Relaxed structures: CaRu2BGe2

In CaRu2BGe2, one Ru atom in 8 was replaced by Fe or Cu. All runs used one cell of 24 atoms, in which the atoms and the lattice relaxed.

CaRu2BGe2 (P4/mmm), relaxed in HSE06:
{"group": "P4/mmm", "cell": {"a": 4.131, "c": 5.511}, "sites": [["B", "1b", 0, 0, 0.5], ["Ca", "1a", 0, 0, 0], ["Ge", "2h", 0.5, 0.5, 0.2287], ["Ru", "2e", 0, 0.5, 0.5]]}

Fe substituting for Ru in CaRu2BGe2 (P4/mmm), 1 in 8, relaxed in r2SCAN:
{"group": "Immm", "cell": {"a": 8.241, "b": 8.243, "c": 11.007}, "sites": [["B", "4g", 0, 0.2493, 0], ["B", "4h", 0, 0.2574, 0.5], ["Ca", "8l", 0, 0.2468, 0.2493], ["Fe", "2b", 0, 0.5, 0.5], ["Ge", "8m", 0.2414, 0.5, 0.3646], ["Ge", "8m", 0.2498, 0, 0.3627], ["Ru", "2a", 0, 0, 0], ["Ru", "2c", 0, 0, 0.5], ["Ru", "2d", 0, 0.5, 0], ["Ru", "8n", 0.248, 0.2513, 0.5]]}

Fe substituting for Ru in CaRu2BGe2 (P4/mmm), 1 in 8, relaxed in PBEsol:
{"group": "Immm", "cell": {"a": 8.204, "b": 8.206, "c": 10.932}, "sites": [["B", "4e", 0.2422, 0, 0], ["B", "4f", 0.2494, 0.5, 0], ["Ca", "8m", 0.2466, 0.5, 0.2492], ["Fe", "2a", 0, 0, 0], ["Ge", "8l", 0, 0.241, 0.1354], ["Ge", "8l", 0, 0.2501, 0.3623], ["Ru", "2b", 0, 0.5, 0.5], ["Ru", "2c", 0, 0, 0.5], ["Ru", "2d", 0, 0.5, 0], ["Ru", "8n", 0.249, 0.2487, 0]]}

Fe substituting for Ru in CaRu2BGe2 (P4/mmm), 1 in 8, relaxed in HSE06:
{"group": "Immm", "cell": {"a": 8.203, "b": 8.216, "c": 11.022}, "sites": [["B", "4g", 0, 0.2493, 0], ["B", "4h", 0, 0.2568, 0.5], ["Ca", "8l", 0, 0.2463, 0.2489], ["Fe", "2b", 0, 0.5, 0.5], ["Ge", "8m", 0.2412, 0.5, 0.366], ["Ge", "8m", 0.2497, 0, 0.364], ["Ru", "2a", 0, 0, 0], ["Ru", "2c", 0, 0, 0.5], ["Ru", "2d", 0, 0.5, 0], ["Ru", "8n", 0.2472, 0.2513, 0.5]]}

Cu substituting for Ru in CaRu2BGe2 (P4/mmm), 1 in 8, relaxed in r2SCAN:
{"group": "Immm", "cell": {"a": 8.288, "b": 8.292, "c": 11.017}, "sites": [["B", "4e", 0.2469, 0, 0], ["B", "4f", 0.2498, 0, 0.5], ["Ca", "8m", 0.2472, 0.5, 0.2492], ["Cu", "2a", 0, 0, 0], ["Ge", "8l", 0, 0.2499, 0.3629], ["Ge", "8l", 0, 0.2503, 0.137], ["Ru", "2b", 0, 0.5, 0.5], ["Ru", "2c", 0, 0, 0.5], ["Ru", "2d", 0, 0.5, 0], ["Ru", "8n", 0.2477, 0.2533, 0.5]]}

Cu substituting for Ru in CaRu2BGe2 (P4/mmm), 1 in 8, relaxed in PBEsol:
{"group": "Immm", "cell": {"a": 8.249, "b": 8.252, "c": 10.946}, "sites": [["B", "4e", 0.2465, 0, 0], ["B", "4f", 0.2498, 0, 0.5], ["Ca", "8m", 0.2471, 0.5, 0.249], ["Cu", "2a", 0, 0, 0], ["Ge", "8l", 0, 0.2495, 0.3625], ["Ge", "8l", 0, 0.2499, 0.1366], ["Ru", "2b", 0, 0.5, 0.5], ["Ru", "2c", 0, 0, 0.5], ["Ru", "2d", 0, 0.5, 0], ["Ru", "8n", 0.2476, 0.2528, 0.5]]}

Cu substituting for Ru in CaRu2BGe2 (P4/mmm), 1 in 8, relaxed in HSE06:
{"group": "Immm", "cell": {"a": 8.258, "b": 8.265, "c": 11.017}, "sites": [["B", "4e", 0.2476, 0, 0], ["B", "4f", 0.2495, 0, 0.5], ["Ca", "8m", 0.2469, 0.5, 0.2491], ["Cu", "2a", 0, 0, 0], ["Ge", "8l", 0, 0.25, 0.364], ["Ge", "8l", 0, 0.2518, 0.1367], ["Ru", "2b", 0, 0.5, 0.5], ["Ru", "2c", 0, 0, 0.5], ["Ru", "2d", 0, 0.5, 0], ["Ru", "8n", 0.2483, 0.2531, 0.5]]}
